Crystal record: CaSmCo3As2 (Pmma)

The starting structure is that of Ca2Ni3Ge2 (Pmma), with the Ca on one of its sites replaced by Sm, Ni replaced by Co, and Ge replaced by As.

Method
VASP relaxed the atoms and the lattice in PBE, with PBE PAW potentials (Ca_pv, Co, As, Sm_3), a 520 eV cutoff, Gaussian smearing of 0.1 eV and 3×7×4 k-points along the computed cell's own vectors. The spins are collinear and spin–orbit coupling is left out, so no moment has an orbital part. An atom's moment is the part within a sphere round it, so the atoms' moments needn't add up to the cell's. In a test, such moments on V to Ni lay typically 0.2 to 0.4 μB from measured ordered moments. In a test, a search of spin orders like the one below ended with antiparallel spins for three in four known antiferromagnets, and with parallel ones for seven in eight ferromagnets.

Computing times, on virtual CPUs of a shared Intel Xeon server
Method | k-points | Work | Runs | Total CPU time
PBE (VASP) | 3×7×4 | 1 cell of 14 atoms, relaxed | 6 | 15 h
A total includes any relaxation, mostly from another method's geometry, and further runs for band edges, spin states, other properties or references, whose cells and meshes can differ.

The 4f electrons of Sm are frozen in the core, as in Sm³⁺, so no computed moment includes theirs. By Hund's rules the free ion has 0.71 μB, from spin and orbit together, and a crystal's field can lower that. The PBE formation energy is against the pure elements, each relaxed by the same method, and has no fitted corrections. In a test on known compounds, such values lay typically 0.05 eV per atom from measured enthalpies, and over 0.18 in one case of ten. It doesn't show whether the crystal is stable against other compounds.

Results
Net spin moment of the 14-atom cell, without the 4f electrons of Sm: PBE gives 1.48 μB
Formation energy: PBE gives −0.525 eV/atom
Volume: PBE gives 17.49 Å³ per atom

In PBE the state given has parallel spins, and no gap or one of under 0.1 eV. Its spins started with sizes of 2.5 μB on Co. The crystal was first relaxed from a start with parallel spins, and two other patterns of signs were then tried at that geometry. The first state is the one given. The nearest other had antiparallel spins that cancel, and lay 1 meV per atom of Co above it. So small a difference leaves the true order open. The relaxation kept the symmetry of the atoms and their starting spins. Any distortions of under 0.02 Å were then averaged out.

Structure
The crystal is orthorhombic, Pmma (No. 51), with a = 9.174 Å, b = 3.939 Å, c = 6.774 Å. These and the sites are of the conventional cell, and the computed one has 14 atoms.

Element | Site | Position | Spin moment in PBE, without the 4f electrons of Sm (μB)
Ca | 2e | 3/4, 0, 0.1629 | 0.00
Co | 2f | 1/4, 1/2, 0.1905 | 0.61
Co | 4i | 0.0658, 0, 0.1639 | 0.05
As | 2e | 1/4, 0, 0.4004 | 0.00
As | 2b | 0, 1/2, 0 | 0.00
Sm | 2d | 0, 1/2, 1/2 | 0.01